Relaxed structures: BiSb3SeTe5

Sheets with different numbers of (001) layers were taken from layered BiSb3SeTe5, stacked as in the bulk. Indices refer to the conventional cell of the ordered crystal (P1). Each sheet stands free in vacuum, and its atoms and in-plane lattice relaxed.

A sheet of BiSb3SeTe5 (Cm), 1 layer, relaxed in PBE+D3(BJ):
10
Lattice="4.2234 0.0035 0 -0.0062 7.323 0 0 0 20.4442" pbc="T T F"
Te -0.002 2.416 6.467
Se 2.107 6.118 6.698
Sb -0.004 4.912 8.133
Sb 2.111 1.176 8.184
Te 2.109 3.688 10.113
Te -0.006 7.293 10.189
Bi -0.002 2.446 12.186
Sb 2.107 6.12 12.216
Te 2.111 1.168 13.98
Te -0.004 4.947 13.963

A sheet of BiSb3SeTe5 (Cm), 2 layers, relaxed in PBE+D3(BJ):
20
Lattice="4.2389 0.0034 0 -0.0064 7.3508 0 0 0 30.3989" pbc="T T F"
Te 4.23 2.442 6.466
Se 2.107 6.142 6.711
Sb 4.228 4.946 8.146
Sb 2.111 1.19 8.162
Te 2.109 3.693 10.114
Te 4.225 7.341 10.171
Bi 4.229 2.46 12.203
Sb 2.107 6.144 12.152
Te 4.227 4.998 13.927
Te 2.111 1.143 13.973
Te 2.107 3.662 16.445
Se 4.23 0.026 16.665
Sb 2.105 6.17 18.117
Sb 4.228 2.404 18.165
Te 4.225 4.935 20.067
Te 2.109 1.206 20.158
Bi 2.107 3.684 22.149
Sb 4.229 0.015 22.175
Te 4.227 2.4 23.928
Te 2.104 6.196 23.913

A sheet of BiSb3SeTe5 (Cm), 3 layers, relaxed in PBE+D3(BJ):
30
Lattice="4.2465 0.0029 0 -0.0074 7.3637 0 0 0 40.3537" pbc="T T F"
Te 4.235 2.448 6.503
Se 2.108 6.155 6.747
Sb 2.113 1.195 8.194
Sb 4.233 4.957 8.179
Te 2.11 3.702 10.142
Te 4.229 7.356 10.201
Bi 4.234 2.466 12.228
Sb 2.107 6.158 12.176
Te 4.23 5.009 13.948
Te 2.111 1.146 13.995
Te 2.104 3.68 16.44
Se 4.231 0.025 16.671
Sb 4.228 2.417 18.144
Sb 2.101 6.19 18.126
Te 2.105 1.224 20.141
Te 4.225 4.935 20.067
Sb 4.229 0.017 22.117
Bi 2.102 3.69 22.169
Te 4.226 2.376 23.929
Te 2.098 6.235 23.885
Te 4.219 4.904 26.378
Se 2.099 1.258 26.598
Sb 4.223 0.052 28.05
Sb 2.096 3.638 28.095
Te 2.094 6.175 29.992
Te 4.221 2.444 30.08
Sb 2.097 1.247 32.093
Bi 4.217 4.924 32.072
Te 4.222 0.079 33.827
Te 2.095 3.635 33.845
